Relaxed structures: ZnSiO3

In ZnSiO3, one O atom in 18 (site 4 of 4) was replaced by N, P or Cl. All runs used one cell of 30 atoms, in which the atoms and the lattice relaxed.

N substituting for O (site 4 of 4) in ZnSiO3 (Imm2), 1 in 18, spin-polarized, relaxed in PBEsol (VASP):
{"group": "Imm2", "cell": {"a": 8.281, "b": 10.855, "c": 5.885}, "sites": [["N", "2a", 0, 0, 0.294], ["O", "2a", 0, 0, 0.6933], ["O", "4c", 0.1645, 0.5, 0.7957], ["O", "4c", 0.1662, 0.5, 0.1879], ["O", "4d", 0, 0.3325, 0.9957], ["O", "4d", 0, 0.3921, 0.4881], ["O", "8e", 0.166, 0.1668, 0.4947], ["O", "8e", 0.1693, 0.1086, 0.9873], ["Si", "2a", 0, 0, 0.9906], ["Si", "2b", 0, 0.5, 0.9901], ["Si", "4c", 0.166, 0.5, 0.4931], ["Si", "4c", 0.1673, 0, 0.4908], ["Zn", "4d", 0, 0.2449, 0.7002], ["Zn", "8e", 0.167, 0.2558, 0.2004]]}

Cl substituting for O (site 4 of 4) in ZnSiO3 (Imm2), 1 in 18, relaxed in PBEsol (VASP):
{"group": "Imm2", "cell": {"a": 8.414, "b": 10.885, "c": 6.159}, "sites": [["Cl", "2a", 0, 0, 0.2843], ["O", "2a", 0, 0, 0.6774], ["O", "4c", 0.156, 0.5, 0.1959], ["O", "4c", 0.1655, 0.5, 0.8027], ["O", "4d", 0, 0.3339, 0.9903], ["O", "4d", 0, 0.3941, 0.4988], ["O", "8e", 0.1694, 0.106, 0.9787], ["O", "8e", 0.171, 0.1642, 0.5061], ["Si", "2a", 0, 0, 0.9467], ["Si", "2b", 0, 0.5, 0.9889], ["Si", "4c", 0.1644, 0.5, 0.4984], ["Si", "4c", 0.1896, 0, 0.5162], ["Zn", "4d", 0, 0.2472, 0.6935], ["Zn", "8e", 0.1631, 0.2512, 0.1929]]}
